Computed properties of HfZr2W3N6 (P-6)

This crystal was modelled from HfWN2 (P-6; itself made from TaN by substitution) by replacing 66.7% of the Hf by Zr in an ordered pattern.

The geometry is from PBEsol (VASP, 520 eV cutoff) under symmetry constraints. Values from the machine-learned potential PET-OMat-S follow a separate relaxation.

Computing times, on virtual CPUs of a shared server
Method | k-points | One run
PBEsol (VASP) | 7×7×5 | 3.8 min on 1 CPU
PET-OMat-S | n/a | under 1 s on 1 CPU
One run is the wall time to compute the 12-atom cell from scratch, at fixed geometry with those k-points, plus any analysis of its bands, orbitals and charges, which differs between methods.

The density of states is a broadened average over interpolated bands, and can be 20% or more from the value at the Fermi level itself.

Property | Method and value
Formation energy (eV/atom) | PBEsol gives −1.243, PET-OMat-S gives −1.066
Volume per atom (Å³) | PBEsol gives 11.57, PET-OMat-S gives 11.91
Bulk modulus (GPa) | PET-OMat-S gives 277
Density of states within 0.4 eV of E_F (states/eV per atom) | PBEsol gives 0.13

It has no band gap in PBEsol, and the states at the Fermi level are mainly W d.

At 0 K, PET-OMat-S finds no imaginary vibration in a supercell of 48 atoms. Its PBEsol energy of mixing from HfWN2 and ZrWN2 in the P-6 structure is +8 meV/atom.

data_HfZr2W3N6
_symmetry_space_group_name_H-M 'P-6'
_symmetry_Int_Tables_number 174
_cell_length_a 5.24
_cell_length_b 5.24
_cell_length_c 5.841
_cell_angle_alpha 90
_cell_angle_beta 90
_cell_angle_gamma 120
loop_
_atom_site_label
_atom_site_fract_x
_atom_site_fract_y
_atom_site_fract_z
N1 0.0064 0.3827 0.2454
Zr1 0.6667 0.3333 0
Zr2 0.3333 0.6667 0.5
Hf1 0.6667 0.3333 0.5
W1 0 0 0.254
W2 0.3333 0.6667 0